Relaxed structures: LaPd3

Films of LaPd3 with (111) faces were cut to different thicknesses. Each has the bulk's composition, and bare surfaces. The in-plane lattice was held at the bulk's, and all atoms relaxed.

The (111) surface of LaPd3 (Pm-3m), 4.9 Å film, relaxed in PBE:
8
Lattice="5.9829 0 0 -2.9914 5.1813 0 0 0 15.4425" pbc="T T F"
La 2.991 1.727 6.296
Pd 0 1.785 6.642
Pd -1.445 4.289 6.642
Pd 1.445 4.289 6.642
Pd 1.546 0.893 8.8
Pd 4.437 0.893 8.8
Pd 2.991 3.396 8.8
La 0 3.454 9.146

The (111) surface of LaPd3 (Pm-3m), 4.9 Å film, relaxed in r2SCAN:
8
Lattice="5.9416 0 0 -2.9708 5.1456 0 0 0 15.4425" pbc="T T F"
La 2.971 1.715 6.286
Pd 0 1.775 6.656
Pd -1.434 4.258 6.656
Pd 1.434 4.258 6.656
Pd 1.537 0.887 8.787
Pd 4.405 0.887 8.787
Pd 2.971 3.371 8.787
La 0 3.43 9.156

The (111) surface of LaPd3 (Pm-3m), 7.3 Å film, relaxed in PBE:
12
Lattice="5.9829 0 0 -2.9914 5.1813 0 0 0 17.885" pbc="T T F"
La 2.991 1.727 6.38
Pd 0 1.691 6.6
Pd -1.527 4.336 6.6
Pd 1.527 4.336 6.6
Pd 1.496 0.864 8.943
Pd 4.487 0.864 8.943
La 0 3.454 8.943
Pd 2.991 3.454 8.943
Pd 2.991 0.036 11.285
Pd 1.527 2.573 11.285
Pd 4.456 2.573 11.285
La 0 0 11.505

The (111) surface of LaPd3 (Pm-3m), 7.3 Å film, relaxed in r2SCAN:
12
Lattice="5.9416 0 0 -2.9708 5.1456 0 0 0 17.885" pbc="T T F"
La 2.971 1.715 6.375
Pd 0 1.679 6.621
Pd -1.517 4.306 6.621
Pd 1.517 4.306 6.621
Pd 1.485 0.858 8.943
Pd 4.456 0.858 8.943
La 0 3.43 8.943
Pd 2.971 3.43 8.943
Pd 2.971 0.036 11.264
Pd 1.517 2.555 11.264
Pd 4.425 2.555 11.264
La 0 0 11.511

The (111) surface of LaPd3 (Pm-3m), 9.8 Å film, relaxed in PBE:
16
Lattice="5.9829 0 0 -2.9914 5.1813 0 0 0 20.3275" pbc="T T F"
La 2.991 1.727 6.364
Pd 0 1.696 6.619
Pd -1.523 4.333 6.619
Pd 1.523 4.333 6.619
Pd 1.532 0.884 8.927
Pd 4.451 0.884 8.927
Pd 2.991 3.412 8.927
La 0 3.454 8.971
La 0 0 11.356
Pd 2.991 0.042 11.401
Pd 1.532 2.57 11.401
Pd 4.451 2.57 11.401
Pd 0 1.758 13.708
Pd -1.469 4.302 13.708
Pd 1.469 4.302 13.708
La 2.991 1.727 13.963

The (111) surface of LaPd3 (Pm-3m), 9.8 Å film, relaxed in r2SCAN:
16
Lattice="5.9416 0 0 -2.9708 5.1456 0 0 0 20.3275" pbc="T T F"
La 2.971 1.715 6.364
Pd 0 1.684 6.651
Pd -1.512 4.303 6.651
Pd 1.512 4.303 6.651
Pd 1.523 0.879 8.936
Pd 4.419 0.879 8.936
Pd 2.971 3.387 8.936
La 0 3.43 8.981
La 0 0 11.346
Pd 2.971 0.043 11.391
Pd 1.523 2.551 11.391
Pd 4.419 2.551 11.391
Pd 0 1.746 13.676
Pd -1.459 4.272 13.676
Pd 1.459 4.272 13.676
La 2.971 1.715 13.963

The (111) surface of LaPd3 (Pm-3m), 12.2 Å film, relaxed in PBE:
20
Lattice="5.9829 0 0 -2.9914 5.1813 0 0 0 22.77" pbc="T T F"
La 2.991 1.727 6.377
Pd 0 1.688 6.614
Pd -1.53 4.337 6.614
Pd 1.53 4.337 6.614
Pd 1.525 0.88 8.937
Pd 4.458 0.88 8.937
Pd 2.991 3.421 8.937
La 0 3.454 8.951
La 0 0 11.385
Pd 2.991 0 11.385
Pd -1.496 2.591 11.385
Pd 1.496 2.591 11.385
La 2.991 1.727 13.819
Pd 0 1.761 13.833
Pd -1.467 4.301 13.833
Pd 1.467 4.301 13.833
Pd 1.462 0.844 16.156
Pd 4.521 0.844 16.156
Pd 2.991 3.494 16.156
La 0 3.454 16.393

The (111) surface of LaPd3 (Pm-3m), 12.2 Å film, relaxed in r2SCAN:
20
Lattice="5.9416 0 0 -2.9708 5.1456 0 0 0 22.77" pbc="T T F"
La 2.971 1.715 6.386
Pd 0 1.674 6.653
Pd -1.521 4.309 6.653
Pd 1.521 4.309 6.653
Pd 1.515 0.875 8.957
Pd 4.427 0.875 8.957
La 0 3.43 8.967
Pd 2.971 3.396 8.957
La 0 0 11.385
Pd 2.971 0 11.385
Pd -1.485 2.573 11.385
Pd 1.485 2.573 11.385
Pd 0 1.749 13.813
La 2.971 1.715 13.803
Pd -1.456 4.271 13.813
Pd 1.456 4.271 13.813
Pd 1.45 0.837 16.117
Pd 4.492 0.837 16.117
Pd 2.971 3.472 16.117
La 0 3.43 16.384
